Computed properties of Li2CaAsP (I4mm)

Li2CaAsP was modelled from Li2BaAs2 (I4/mmm) by replacing 50% of the As by P in an ordered pattern, then replacing Ba by Ca.

r2SCAN: meta-GGA DFT (VASP), gave the structure
PBEsol: plane-wave DFT (GPAW), relaxed for itself
RPA@r2SCAN: random-phase approximation (VASP), at the r2SCAN geometry
PET-MAD-S 1.6: machine-learned potential, relaxed for itself

Computing times, on virtual CPUs of a shared Intel Xeon server
Method | k-points | One run
r2SCAN (VASP) | 9×9×9 | not given
r2SCAN (GPAW) | 9×9×9 | 3.8 min on 2 CPUs
PBEsol (GPAW) | 9×9×9 | 1.8 min on 2 CPUs
SCAN+rVV10 (VASP) | 9×9×9 | not given
HSE06 (VASP) | 8×8×8 | not given
RPA@r2SCAN (VASP) | n/a | not given
PET-MAD-S 1.6 | n/a | under 1 s on 1 CPU
One run is the wall time to compute the 5-atom cell from scratch, at fixed geometry with those k-points, plus any analysis of its bands, orbitals and charges, which differs between methods. HSE06 (VASP) takes its exact exchange from every second k-point along each axis. The RPA's time for a cell covers about twenty starts of its program, on the primitive cell and several k-meshes, which count as one run.

The formation energy's elemental references include orthorhombic P. The RPA's numerical error is about 5 meV per atom in a crystal with a clear gap and 15 in one without, or at times three times that, so it doesn't resolve smaller differences. The density of states is a broadened average over interpolated bands, and can be 20% or more from the value at the Fermi level itself.

The crystal is tetragonal (I4mm). Its primitive cell in POSCAR format:
Li2CaAsP
1.0
0 4.1211 0
4.1211 0 0
-2.0605 -2.0605 -5.3096
Li P As Ca
2 1 1 1
Direct
0.2476 0.7476 0.4952
0.7476 0.2476 0.4952
0.6133 0.6133 0.2267
0.3894 0.3894 0.7789
0.002 0.002 0.0041

Property | Method and value
Formation energy (eV/atom) | r2SCAN gives −0.953, PBEsol gives −0.810, RPA@r2SCAN gives −0.904, PET-MAD-S 1.6 gives −0.985
Volume per atom (Å³) | r2SCAN gives 18.03, PBEsol gives 17.88, PET-MAD-S 1.6 gives 18.07
Bulk modulus (GPa) | PET-MAD-S 1.6 gives 49
Density of states at E_F (states/eV per atom) | r2SCAN gives 0.07, PBEsol gives 0.17

It has no band gap in r2SCAN, and the states at the Fermi level are mainly As p and P p.

At 0 K, PET-MAD-S 1.6 finds no imaginary vibration in a supercell of 40 atoms.